Relaxed structures: Ga7AlN4P4

Shear strain was applied to Ga7AlN4P4 between [0001] and [11-20]. The strain is the decrease of the right angle between them, in hundredths of a radian. Indices refer to the conventional cell of the ordered crystal (P3m1). Only the atoms relaxed in the strained cells.

Ga7AlN4P4 (P3m1), relaxed in OFR2 (VASP):
{"group": "P3m1", "cell": {"a": 3.515, "c": 23.234}, "sites": [["Al", "1b", "1/3", "2/3", 0.7428], ["Ga", "1b", "1/3", "2/3", 0.0274], ["Ga", "1b", "1/3", "2/3", 0.242], ["Ga", "1b", "1/3", "2/3", 0.4925], ["Ga", "1c", "2/3", "1/3", 0.1349], ["Ga", "1c", "2/3", "1/3", 0.3851], ["Ga", "1c", "2/3", "1/3", 0.5995], ["Ga", "1c", "2/3", "1/3", 0.8858], ["N", "1b", "1/3", "2/3", 0.1117], ["N", "1b", "1/3", "2/3", 0.5763], ["N", "1c", "2/3", "1/3", 0.2186], ["N", "1c", "2/3", "1/3", 0.4696], ["P", "1b", "1/3", "2/3", 0.3432], ["P", "1b", "1/3", "2/3", 0.8442], ["P", "1c", "2/3", "1/3", 0.7009], ["P", "1c", "2/3", "1/3", 0.9855]]}

Ga7AlN4P4 (P3m1), +1.12% shear strain between [0001] and [11-20], relaxed in r2SCAN (VASP) (doubtful: the differences between the cells may be largely numerical noise or rounding):
16
Lattice="0.0098 1.7621 -3.052 0.0098 1.7621 3.052 23.2249 0.1309 0" pbc="T T T"
Ga 3.147 1.786 -1.017
N 5.089 1.788 -1.017
Ga 8.946 1.811 -1.019
N 10.915 1.819 -1.018
Ga 13.936 1.824 -1.017
P 16.291 1.853 -1.017
Ga 20.574 1.881 -1.017
P 22.901 1.909 -1.016
Ga 0.644 1.776 1.019
N 2.608 1.785 1.018
Ga 5.637 1.787 1.017
P 7.987 1.813 1.016
Ga 11.448 1.82 1.017
N 13.393 1.824 1.017
Al 17.255 1.85 1.018
P 19.612 1.884 1.017

Ga7AlN4P4 (P3m1), +1.12% shear strain between [0001] and [11-20], relaxed in PBEsol (VASP) (doubtful: the differences between the cells may be largely numerical noise or rounding):
16
Lattice="0.0098 1.7547 -3.0393 0.0098 1.7547 3.0393 23.2674 0.1303 0" pbc="T T T"
Ga 3.153 1.776 -1.013
N 5.096 1.779 -1.013
Ga 8.98 1.806 -1.013
N 10.937 1.813 -1.013
Ga 13.95 1.816 -1.013
P 16.303 1.844 -1.013
Ga 20.627 1.873 -1.013
P 22.945 1.901 -1.013
Ga 0.661 1.768 1.013
N 2.617 1.775 1.013
Ga 5.633 1.779 1.013
P 7.991 1.808 1.013
Ga 11.468 1.814 1.013
N 13.412 1.817 1.013
Al 17.291 1.84 1.013
P 19.649 1.877 1.013

Ga7AlN4P4 (P3m1), +1.12% shear strain between [0001] and [11-20], relaxed in OFR2 (VASP) (doubtful: the differences between the cells may be largely numerical noise or rounding):
16
Lattice="0.0098 1.7571 -3.0433 0.0098 1.7571 3.0433 23.2344 0.1305 0" pbc="T T T"
Ga 3.143 1.78 -1.014
N 5.089 1.783 -1.014
Ga 8.957 1.808 -1.015
N 10.921 1.816 -1.015
Ga 13.94 1.821 -1.015
P 16.294 1.845 -1.016
Ga 20.591 1.874 -1.015
P 22.908 1.902 -1.013
Ga 0.647 1.77 1.016
N 2.606 1.778 1.015
Ga 5.631 1.784 1.015
P 7.984 1.808 1.014
Ga 11.452 1.817 1.014
N 13.4 1.821 1.014
Al 17.269 1.841 1.013
P 19.624 1.877 1.014

Ga7AlN4P4 (P3m1), +2.25% shear strain between [0001] and [11-20], relaxed in r2SCAN (VASP) (doubtful: the differences between the cells may be largely numerical noise or rounding):
16
Lattice="0.0197 1.7621 -3.052 0.0197 1.7621 3.052 23.2249 0.263 0" pbc="T T T"
Ga 3.157 1.808 -1.016
N 5.1 1.813 -1.017
Ga 8.956 1.861 -1.02
N 10.924 1.878 -1.019
Ga 13.945 1.887 -1.018
P 16.301 1.944 -1.016
Ga 20.584 2.001 -1.018
P 22.911 2.056 -1.014
Ga 0.654 1.789 1.021
N 2.618 1.805 1.018
Ga 5.647 1.813 1.017
P 7.996 1.866 1.015
Ga 11.457 1.881 1.016
N 13.403 1.887 1.016
Al 17.265 1.939 1.019
P 19.621 2.007 1.017

Ga7AlN4P4 (P3m1), +2.25% shear strain between [0001] and [11-20], relaxed in PBEsol (VASP) (doubtful: the differences between the cells may be largely numerical noise or rounding):
16
Lattice="0.0197 1.7547 -3.0393 0.0197 1.7547 3.0393 23.2674 0.2619 0" pbc="T T T"
Ga 3.163 1.797 -1.012
N 5.106 1.803 -1.012
Ga 8.99 1.857 -1.014
N 10.947 1.872 -1.014
Ga 13.96 1.878 -1.014
P 16.313 1.934 -1.012
Ga 20.637 1.995 -1.014
P 22.954 2.05 -1.012
Ga 0.671 1.783 1.014
N 2.627 1.795 1.013
Ga 5.642 1.802 1.014
P 8 1.862 1.012
Ga 11.478 1.874 1.012
N 13.422 1.879 1.012
Al 17.302 1.927 1.014
P 19.658 2.002 1.011

Ga7AlN4P4 (P3m1), +2.25% shear strain between [0001] and [11-20], relaxed in OFR2 (VASP) (doubtful: the differences between the cells may be largely numerical noise or rounding):
16
Lattice="0.0197 1.7571 -3.0433 0.0197 1.7571 3.0433 23.2344 0.2622 0" pbc="T T T"
Ga 3.153 1.801 -1.011
N 5.099 1.81 -1.01
Ga 8.969 1.864 -1.015
N 10.932 1.878 -1.015
Ga 13.95 1.884 -1.02
P 16.303 1.933 -1.017
Ga 20.6 1.989 -1.016
P 22.917 2.046 -1.01
Ga 0.656 1.779 1.019
N 2.616 1.799 1.017
Ga 5.642 1.81 1.018
P 7.995 1.865 1.014
Ga 11.463 1.88 1.013
N 13.411 1.885 1.01
Al 17.277 1.926 1.011
P 19.632 1.996 1.012

Ga7AlN4P4 (P3m1), +3.38% shear strain between [0001] and [11-20], relaxed in r2SCAN (VASP) (doubtful: the differences between the cells may be largely numerical noise or rounding):
16
Lattice="0.0296 1.7621 -3.052 0.0296 1.7621 3.052 23.2249 0.395 0" pbc="T T T"
Ga 3.168 1.829 -1.016
N 5.11 1.839 -1.015
Ga 8.966 1.912 -1.022
N 10.935 1.936 -1.019
Ga 13.955 1.949 -1.018
P 16.31 2.036 -1.01
Ga 20.593 2.121 -1.024
P 22.921 2.203 -1.012
Ga 0.664 1.802 1.022
N 2.628 1.825 1.018
Ga 5.658 1.838 1.018
P 8.007 1.919 1.012
Ga 11.467 1.94 1.014
N 13.413 1.95 1.015
Al 17.275 2.028 1.025
P 19.63 2.131 1.011

Ga7AlN4P4 (P3m1), +3.38% shear strain between [0001] and [11-20], relaxed in PBEsol (VASP) (doubtful: the differences between the cells may be largely numerical noise or rounding):
16
Lattice="0.0296 1.7547 -3.0393 0.0296 1.7547 3.0393 23.2674 0.3934 0" pbc="T T T"
Ga 3.173 1.822 -1.012
N 5.116 1.831 -1.011
Ga 9 1.906 -1.015
N 10.957 1.926 -1.014
Ga 13.97 1.933 -1.014
P 16.322 2.022 -1.009
Ga 20.647 2.118 -1.017
P 22.964 2.203 -1.011
Ga 0.681 1.802 1.015
N 2.637 1.82 1.013
Ga 5.653 1.829 1.014
P 8.01 1.914 1.011
Ga 11.488 1.928 1.011
N 13.432 1.935 1.011
Al 17.312 2.011 1.017
P 19.668 2.129 1.009

Ga7AlN4P4 (P3m1), +3.38% shear strain between [0001] and [11-20], relaxed in OFR2 (VASP) (doubtful: the differences between the cells may be largely numerical noise or rounding):
16
Lattice="0.0296 1.7571 -3.0433 0.0296 1.7571 3.0433 23.2344 0.3939 0" pbc="T T T"
Ga 3.164 1.822 -1.011
N 5.109 1.835 -1.009
Ga 8.978 1.915 -1.016
N 10.942 1.938 -1.015
Ga 13.959 1.945 -1.02
P 16.313 2.029 -1.016
Ga 20.61 2.109 -1.015
P 22.927 2.19 -1.011
Ga 0.666 1.79 1.018
N 2.626 1.818 1.017
Ga 5.652 1.834 1.019
P 8.004 1.918 1.013
Ga 11.473 1.94 1.012
N 13.42 1.947 1.008
Al 17.287 2.019 1.012
P 19.641 2.119 1.013
